Relaxed structures: Mg4CdZnO6

In Mg4CdZnO6, one Zn atom in 4 was replaced by Li or Al. All runs used one cell of 48 atoms, in which the atoms and the lattice relaxed.

Li substituting for Zn in Mg4CdZnO6 (P-3m1), 1 in 4, spin-polarized, relaxed in PBEsol (VASP):
{"group": "P-3m1", "cell": {"a": 6.066, "c": 14.996}, "sites": [["Cd", "1a", 0, 0, 0], ["Cd", "3e", 0, 0.5, 0], ["Li", "1b", 0, 0, 0.5], ["Mg", "2d", "1/3", "2/3", 0.1791], ["Mg", "2d", "1/3", "2/3", 0.6604], ["Mg", "6i", 0.1656, 0.3312, 0.3408], ["Mg", "6i", 0.1669, 0.3339, 0.8213], ["O", "2c", 0, 0, 0.2599], ["O", "2d", "1/3", "2/3", 0.4172], ["O", "2d", "1/3", "2/3", 0.8986], ["O", "6i", 0.0005, 0.5003, 0.2588], ["O", "6i", 0.1665, 0.333, 0.1017], ["O", "6i", 0.1697, 0.3395, 0.5821], ["Zn", "3f", 0, 0.5, 0.5]]}

Al substituting for Zn in Mg4CdZnO6 (P-3m1), 1 in 4, relaxed in PBEsol (VASP):
{"group": "P-3m1", "cell": {"a": 6.074, "c": 15.093}, "sites": [["Al", "1b", 0, 0, 0.5], ["Cd", "1a", 0, 0, 0], ["Cd", "3e", 0, 0.5, 0], ["Mg", "2d", "1/3", "2/3", 0.1771], ["Mg", "2d", "1/3", "2/3", 0.6619], ["Mg", "6i", 0.1664, 0.3328, 0.8228], ["Mg", "6i", 0.1669, 0.3338, 0.3376], ["O", "2c", 0, 0, 0.2617], ["O", "2d", "1/3", "2/3", 0.4203], ["O", "2d", "1/3", "2/3", 0.8943], ["O", "6i", 0.0023, 0.5011, 0.7356], ["O", "6i", 0.1543, 0.3085, 0.576], ["O", "6i", 0.1671, 0.3342, 0.1056], ["Zn", "3f", 0, 0.5, 0.5]]}
